Computed properties of Nb3WSi2 (C2)

This crystal was modelled from Ta3WSi2 (C2; itself made from Ta2Si by substitution) by replacing Ta by Nb.

Method
We optimised the atoms and lattice with plane-wave PBE in VASP, keeping the symmetry. For comparison we relaxed it with the machine-learned potential PET-MAD-S 1.6 and LAK (VASP).

Computing times, on virtual CPUs of a shared server
Method | k-points | Work | Runs | Total CPU time
PBE (VASP) | 6×6×4 | 4 cells of 12 atoms, relaxed | 17 | 58 min
LAK (VASP) | 6×6×4 | 4 cells of 12 atoms, relaxed | 15 | 3.4 h
PET-MAD-S 1.6 | n/a | 4 cells of 12 atoms, relaxed, some with phonons and elastic constants | 200 | 4.3 min
This crystal was computed as one of a series. A total includes any relaxation, mostly from another method's geometry, and further runs for band edges, spin states, other properties or references, whose cells and meshes can differ.

The density of states is a broadened average over interpolated bands, and can be 20% or more from the value at the Fermi level itself.

Structure
The crystal is monoclinic (C2). Its primitive cell in POSCAR format:
Nb3WSi2
1.0
-0.7354 -3.0606 -3.9192
-0.7354 3.0606 -3.9192
7.9632 0 -0.0317
Si Nb W
4 6 2
Direct
0.1271 0.8729 0.5
0.8786 0.625 0.253
0.626 0.374 0
0.375 0.1214 0.747
0.2462 0.6644 0.7897
0.8281 0.2612 0.7009
0.7592 0.8309 0.9568
0.1691 0.2408 0.0432
0.7388 0.1719 0.2991
0.3356 0.7538 0.2103
0.2472 0.331 0.4585
0.669 0.7528 0.5415

Properties
Property | Method and value
Formation energy (eV/atom) | PBE gives −0.472, PET-MAD-S 1.6 gives −0.511
Volume per atom (Å³) | PBE gives 15.93, PET-MAD-S 1.6 gives 15.76, LAK gives 16.37
Bulk modulus (GPa) | PET-MAD-S 1.6 gives 180
Density of states within 0.4 eV of E_F (states/eV per atom) | PBE gives 0.73, LAK gives 0.63

It has no band gap in PBE, and the states at the Fermi level are mainly Nb d and W d.

Stability
At 0 K, PET-MAD-S 1.6 finds no imaginary vibration in a supercell of 48 atoms.